HfSnSe2S2 (P1)

This crystal was built from HfSnS4 (Pc; itself made from HfO2 by substitution) by replacing 50% of the S by Se in an ordered pattern.

Method
Structure relaxed by PBEsol in the program VASP. Also run on that structure: the hybrid HSE06 (VASP). Relaxed separately: the machine-learned potential MACE-MPA-0.

Computing times, on virtual CPUs of a shared server
Method | k-points | One run
PBEsol (VASP) | 4×4×4 | 4.8 min on 1 CPU
TPSS (VASP) | 4×4×4 | 7.3 min on 2 CPUs
HSE06 (VASP) | 3×2×2 | 7.8 min on 2 CPUs
MACE-MPA-0 | n/a | under 1 s on 1 CPU
One run is the wall time to compute the 12-atom cell from scratch, at fixed geometry with those k-points, plus any analysis of its bands, orbitals and charges, which differs between methods.

The formation energy's elemental references include the S8 molecule.

Structure
data_HfSnSe2S2
_symmetry_space_group_name_H-M 'P1'
_symmetry_Int_Tables_number 1
_cell_length_a 6.04
_cell_length_b 6.488
_cell_length_c 6.559
_cell_angle_alpha 90.77
_cell_angle_beta 92.81
_cell_angle_gamma 90.52
loop_
_atom_site_label
_atom_site_fract_x
_atom_site_fract_y
_atom_site_fract_z
Se1 0.8951 0.3804 0.612
S1 0.8813 0.6172 0.1179
Se2 0.612 0.9433 0.4277
S2 0.6183 0.0638 0.9259
Se3 0.4307 0.5412 0.9983
S3 0.4557 0.4736 0.5065
S4 0.1107 0.8435 0.6824
Se4 0.1174 0.1503 0.1834
Sn1 0.2463 0.2054 0.796
Sn2 0.2246 0.766 0.3118
Hf1 0.7136 0.7208 0.7485
Hf2 0.6943 0.2945 0.2378

Properties
Method | Band gap (eV) | Formation energy (eV/atom) | Volume per atom (Å³) | Bulk modulus (GPa)
PBEsol | 0.07 | −0.797 | 21.39 | n/a
HSE06 | 0.45 | n/a | n/a | n/a
MACE-MPA-0 | n/a | −0.755 | 22.51 | 49

Stability
At 0 K, MACE-MPA-0 finds no imaginary vibration at the zone centre. Its PBEsol energy of mixing from HfSnS4 and HfSnSe4 in the Pc structure is +14 meV/atom.